Relaxed structures: Mg5MnPt6

One point defect at a time was put into Mg5MnPt6: Pt-on-Mg antisite (site 3 of 3); Pt vacancy (next to 6 Mg, 2 Mn and 4 Pt); Pt vacancy (next to 7 Mg, 1 Mn and 4 Pt). The perfect cell has 24 atoms. Its lattice was held, and the atoms relaxed.

A neutral Pt-on-Mg antisite (site 3 of 3) in Mg5MnPt6 (Immm), 24-atom cell, spin-polarized, relaxed in r2SCAN:
24
Lattice="-2.0946 -3.5045 -6.2822 2.0946 3.5045 -6.2822 4.1892 -7.009 0" pbc="T T T"
Pt 4.169 -5.181 -10.483
Mg 2.091 -3.465 -10.468
Pt -0.014 -1.823 -10.48
Mg 4.123 -7.015 -8.453
Pt 2.094 -5.21 -8.358
Pt 2.097 -1.725 -8.358
Mg 0 -3.504 -8.336
Mg 4.189 -3.504 -8.347
Mn 2.095 -7.009 -6.308
Pt 0.002 -5.274 -6.291
Pt 4.19 -5.347 -6.288
Pt -0.002 -1.735 -6.291
Pt 4.188 -1.662 -6.288
Mn 2.095 0 -6.312
Mg 2.161 -3.499 -6.206
Mg 6.217 -3.51 -6.206
Pt 2.115 -5.332 -4.2
Mg 0 -3.504 -4.198
Pt 4.189 -3.504 -4.199
Pt 2.109 -1.681 -4.198
Mg 0.004 -0.039 -4.185
Mg 2.16 -3.499 -2.17
Pt 4.19 -5.303 -2.076
Pt -0.003 -1.779 -2.076

A neutral Pt-on-Mg antisite (site 3 of 3) in Mg5MnPt6 (Immm), 24-atom cell, spin-polarized, relaxed in PBEsol:
24
Lattice="-2.0731 -3.5266 -6.2172 2.0731 3.5266 -6.2172 4.1462 -7.0531 0" pbc="T T T"
Pt 4.118 -5.208 -10.386
Pt -0.024 -1.841 -10.383
Mg 2.069 -3.482 -10.345
Mg 4.084 -7.057 -8.37
Pt 2.074 -5.267 -8.268
Mg 4.146 -3.527 -8.251
Pt 2.076 -1.717 -8.261
Mg 0 -3.527 -8.237
Mn 2.073 -7.053 -6.24
Pt 4.146 -5.405 -6.214
Pt 0.002 -5.342 -6.227
Pt -0.002 -1.711 -6.227
Pt 4.147 -1.648 -6.214
Mn 2.073 0 -6.243
Mg 2.137 -3.52 -6.149
Mg 6.155 -3.533 -6.149
Pt 2.101 -5.372 -4.169
Mg 0 -3.527 -4.169
Pt 4.146 -3.527 -4.17
Pt 2.097 -1.685 -4.166
Mg 0.004 -0.045 -4.128
Mg 2.135 -3.522 -2.153
Pt 4.145 -5.313 -2.051
Pt -0.003 -1.809 -2.044

A neutral Pt vacancy (next to 6 Mg, 2 Mn and 4 Pt) in Mg5MnPt6 (Immm), 24-atom cell, spin-polarized, relaxed in r2SCAN:
23
Lattice="-2.0946 -3.5045 -6.2822 2.0946 3.5045 -6.2822 4.1892 -7.009 0" pbc="T T T"
Pt 4.185 -5.24 -10.564
Mg 2.093 -3.422 -10.526
Pt -0.037 -1.776 -10.445
Pt 2.131 -5.26 -8.413
Mg 0.006 -3.553 -8.364
Mg 4.186 -3.505 -8.373
Pt 2.098 -1.739 -8.368
Mg -0.001 -0.007 -8.375
Mn 2.078 -6.932 -6.282
Pt 4.191 -5.279 -6.282
Mg 2.08 -3.555 -6.282
Pt 0.016 -1.767 -6.282
Pt 4.173 -1.697 -6.282
Mn 2.102 0.035 -6.282
Mg 2.12 3.421 -6.282
Pt 2.131 -5.26 -4.152
Mg 0.006 -3.553 -4.201
Mg 4.186 -3.505 -4.192
Pt 2.098 -1.739 -4.196
Mg -0.001 -0.007 -4.189
Pt -0.037 -1.776 -2.119
Pt 4.185 -5.24 -2.001
Mg 2.093 -3.422 -2.039

A neutral Pt vacancy (next to 6 Mg, 2 Mn and 4 Pt) in Mg5MnPt6 (Immm), 24-atom cell, spin-polarized, relaxed in PBEsol:
23
Lattice="-2.0731 -3.5266 -6.2172 2.0731 3.5266 -6.2172 4.1462 -7.0531 0" pbc="T T T"
Pt 4.138 -5.26 -10.462
Mg 2.074 -3.421 -10.443
Pt -0.047 -1.805 -10.345
Pt 2.119 -5.303 -8.325
Mg 0.009 -3.577 -8.271
Mg 4.141 -3.527 -8.277
Pt 2.081 -1.738 -8.274
Mg -0.003 -0.016 -8.295
Mn 2.072 -6.986 -6.217
Pt 4.147 -5.34 -6.217
Mg 2.057 -3.583 -6.217
Pt 0.016 -1.756 -6.217
Pt 4.129 -1.69 -6.217
Mn 2.068 0.023 -6.217
Mg 2.098 3.44 -6.217
Mg 0.009 -3.577 -4.164
Mg 4.141 -3.527 -4.158
Pt 2.081 -1.738 -4.161
Pt 2.119 -5.303 -4.11
Mg -0.003 -0.016 -4.14
Pt -0.047 -1.805 -2.089
Pt 4.138 -5.26 -1.972
Mg 2.074 -3.421 -1.992

A neutral Pt vacancy (next to 7 Mg, 1 Mn and 4 Pt) in Mg5MnPt6 (Immm), 24-atom cell, spin-polarized, relaxed in r2SCAN:
23
Lattice="-2.0946 -3.5045 -6.2822 2.0946 3.5045 -6.2822 4.1892 -7.009 0" pbc="T T T"
Mg 2.136 -3.6 -10.473
Pt -0.012 -1.74 -10.482
Mg 4.189 -6.953 -8.392
Mg 4.193 -3.559 -8.376
Mg -0.001 -3.504 -8.368
Pt 2.095 -1.74 -8.449
Pt 2.058 -5.277 -8.315
Mg 2.093 -10.448 -6.261
Mn 2.095 -7.062 -6.272
Pt 4.19 -5.282 -6.276
Mg 2.094 -3.496 -6.284
Pt 0.024 -1.713 -6.333
Pt 4.163 -1.731 -6.329
Mn 2.095 -0.002 -6.284
Pt 0 -5.287 -6.194
Pt 2.106 -5.305 -4.197
Mg 4.197 -3.464 -4.196
Mg -0.017 -3.426 -4.196
Pt 2.094 -1.736 -4.194
Mg -0.03 -0.058 -4.197
Pt 4.189 -5.246 -2.097
Mg 2.093 -3.503 -2.089
Pt 0.038 -1.757 -2.031

A neutral Pt vacancy (next to 7 Mg, 1 Mn and 4 Pt) in Mg5MnPt6 (Immm), 24-atom cell, spin-polarized, relaxed in PBEsol:
23
Lattice="-2.0731 -3.5266 -6.2172 2.0731 3.5266 -6.2172 4.1462 -7.0531 0" pbc="T T T"
Mg 2.132 -3.635 -10.358
Pt -0.009 -1.773 -10.383
Pt 2.073 -1.738 -8.354
Mg 4.148 -6.988 -8.323
Mg 4.15 -3.584 -8.275
Mg -0.001 -3.522 -8.274
Pt 2.028 -5.323 -8.21
Pt 0.026 -1.688 -6.278
Pt 4.118 -1.713 -6.271
Mg 2.072 -10.502 -6.188
Mn 2.072 -7.103 -6.218
Pt 4.147 -5.345 -6.206
Mg 2.071 -3.513 -6.217
Mn 2.074 -0.002 -6.215
Pt 0 -5.352 -6.13
Pt 2.081 -5.348 -4.163
Mg 4.152 -3.484 -4.163
Mg -0.015 -3.446 -4.165
Pt 2.073 -1.73 -4.158
Mg 4.1 -7.125 -4.147
Pt 4.146 -5.265 -2.072
Mg 2.069 -3.526 -2.079
Pt 0.046 -1.777 -1.988
